Relaxed structures: HfTaNb4N6

A uniaxial stress strained HfTaNb4N6 along [010]. Positive strain is tensile. Indices refer to the conventional cell of the ordered crystal (Amm2). The atoms and the rest of the lattice relaxed, so that the only stress is the imposed one.

HfTaNb4N6 (Pm), -1.2% uniaxial strain along [010], relaxed in r2SCAN:
{"group": "Amm2", "cell": {"a": 5.575, "b": 2.958, "c": 15.601}, "sites": [["Hf", "2a", 0, 0, 0.5554], ["N", "4c", 0.2506, 0, 0.3322], ["N", "4c", 0.2516, 0, 0.669], ["N", "4c", 0.2553, 0, 0.9991], ["Nb", "2a", 0, 0, 0.8867], ["Nb", "2b", 0.5, 0, 0.1113], ["Nb", "2b", 0.5, 0, 0.4441], ["Nb", "2b", 0.5, 0, 0.7777], ["Ta", "2a", 0, 0, 0.2241]]}

HfTaNb4N6 (Pm), -1.2% uniaxial strain along [010], relaxed in PBEsol (doubtful: it relaxed to a cell whose proportions differ from the given one's by over 8%):
{"group": "Pm", "cell": {"a": 2.946, "b": 5.513, "c": 7.908, "beta": 100.71}, "sites": [["Hf", "1a", 0.5554, 0, 0.1108], ["N", "2c", 0.3326, 0.2504, 0.6651], ["N", "2c", 0.669, 0.252, 0.338], ["N", "2c", 0.9988, 0.2554, 0.9975], ["Nb", "1a", 0.8871, 0, 0.7743], ["Nb", "1b", 0.1112, 0.5, 0.2224], ["Nb", "1b", 0.444, 0.5, 0.8877], ["Nb", "1b", 0.7778, 0.5, 0.5555], ["Ta", "1a", 0.2239, 0, 0.4481]]}

HfTaNb4N6 (Pm), -2.4% uniaxial strain along [010], relaxed in r2SCAN:
{"group": "Pm", "cell": {"a": 2.922, "b": 5.589, "c": 7.963, "beta": 100.55}, "sites": [["Hf", "1a", 0.5557, 0, 0.1116], ["N", "2c", 0.3323, 0.2506, 0.6646], ["N", "2c", 0.6689, 0.2516, 0.3379], ["N", "2c", 0.9991, 0.2555, 0.9982], ["Nb", "1a", 0.8869, 0, 0.7739], ["Nb", "1b", 0.1111, 0.5, 0.2221], ["Nb", "1b", 0.444, 0.5, 0.8877], ["Nb", "1b", 0.7775, 0.5, 0.5548], ["Ta", "1a", 0.2242, 0, 0.4485]]}

HfTaNb4N6 (Pm), -2.4% uniaxial strain along [010], relaxed in PBEsol (doubtful: it relaxed to a cell whose proportions differ from the given one's by over 8%):
{"group": "Pm", "cell": {"a": 2.91, "b": 5.527, "c": 7.931, "beta": 100.58}, "sites": [["Hf", "1a", 0.5557, 0, 0.1115], ["N", "2c", 0.3325, 0.2504, 0.6651], ["N", "2c", 0.669, 0.2519, 0.3379], ["N", "2c", 0.9987, 0.2555, 0.9975], ["Nb", "1a", 0.8874, 0, 0.7749], ["Nb", "1b", 0.111, 0.5, 0.2218], ["Nb", "1b", 0.4436, 0.5, 0.8872], ["Nb", "1b", 0.7774, 0.5, 0.5548], ["Ta", "1a", 0.2243, 0, 0.4486]]}

HfTaNb4N6 (Pm), -3.6% uniaxial strain along [010], relaxed in r2SCAN:
{"group": "Pm", "cell": {"a": 2.886, "b": 5.603, "c": 7.989, "beta": 100.37}, "sites": [["Hf", "1a", 0.5562, 0, 0.1127], ["N", "2c", 0.3324, 0.2507, 0.6648], ["N", "2c", 0.6688, 0.2516, 0.3377], ["N", "2c", 0.9991, 0.2557, 0.9982], ["Nb", "1a", 0.8873, 0, 0.7748], ["Nb", "1b", 0.1108, 0.5, 0.2213], ["Nb", "1b", 0.4437, 0.5, 0.8869], ["Nb", "1b", 0.777, 0.5, 0.5538], ["Ta", "1a", 0.2245, 0, 0.4493]]}

HfTaNb4N6 (Pm), -3.6% uniaxial strain along [010], relaxed in PBEsol (doubtful: it relaxed to a cell whose proportions differ from the given one's by over 8%):
{"group": "Pm", "cell": {"a": 2.874, "b": 5.541, "c": 7.957, "beta": 100.39}, "sites": [["Hf", "1a", 0.5561, 0, 0.1126], ["N", "2c", 0.3326, 0.2505, 0.6653], ["N", "2c", 0.669, 0.2519, 0.3377], ["N", "2c", 0.9987, 0.2557, 0.9975], ["Nb", "1a", 0.8878, 0, 0.7758], ["Nb", "1b", 0.1107, 0.5, 0.2209], ["Nb", "1b", 0.4433, 0.5, 0.8864], ["Nb", "1b", 0.7769, 0.5, 0.5537], ["Ta", "1a", 0.2247, 0, 0.4495]]}

HfTaNb4N6 (Pm), -3.6% uniaxial strain along [010], other dimensions held, relaxed in r2SCAN:
{"group": "Pm", "cell": {"a": 2.886, "b": 5.563, "c": 7.908, "beta": 100.53}, "sites": [["Hf", "1a", 0.5561, 0, 0.1123], ["N", "2c", 0.3324, 0.2507, 0.6649], ["N", "2c", 0.6688, 0.2517, 0.3376], ["N", "2c", 0.999, 0.2554, 0.9981], ["Nb", "1a", 0.8874, 0, 0.7749], ["Nb", "1b", 0.1108, 0.5, 0.2214], ["Nb", "1b", 0.4436, 0.5, 0.887], ["Nb", "1b", 0.7772, 0.5, 0.5543], ["Ta", "1a", 0.2244, 0, 0.4489]]}

HfTaNb4N6 (Pm), -3.6% uniaxial strain along [010], other dimensions held, relaxed in PBEsol (doubtful: it relaxed to a cell whose proportions differ from the given one's by over 8%):
{"group": "Pm", "cell": {"a": 2.874, "b": 5.5, "c": 7.877, "beta": 100.49}, "sites": [["Hf", "1a", 0.5561, 0, 0.1122], ["N", "2c", 0.3328, 0.2505, 0.6654], ["N", "2c", 0.6687, 0.2519, 0.3376], ["N", "2c", 0.9988, 0.2555, 0.9975], ["Nb", "1a", 0.8879, 0, 0.7758], ["Nb", "1b", 0.1105, 0.5, 0.2211], ["Nb", "1b", 0.4434, 0.5, 0.8867], ["Nb", "1b", 0.7772, 0.5, 0.5543], ["Ta", "1a", 0.2244, 0, 0.4489]]}
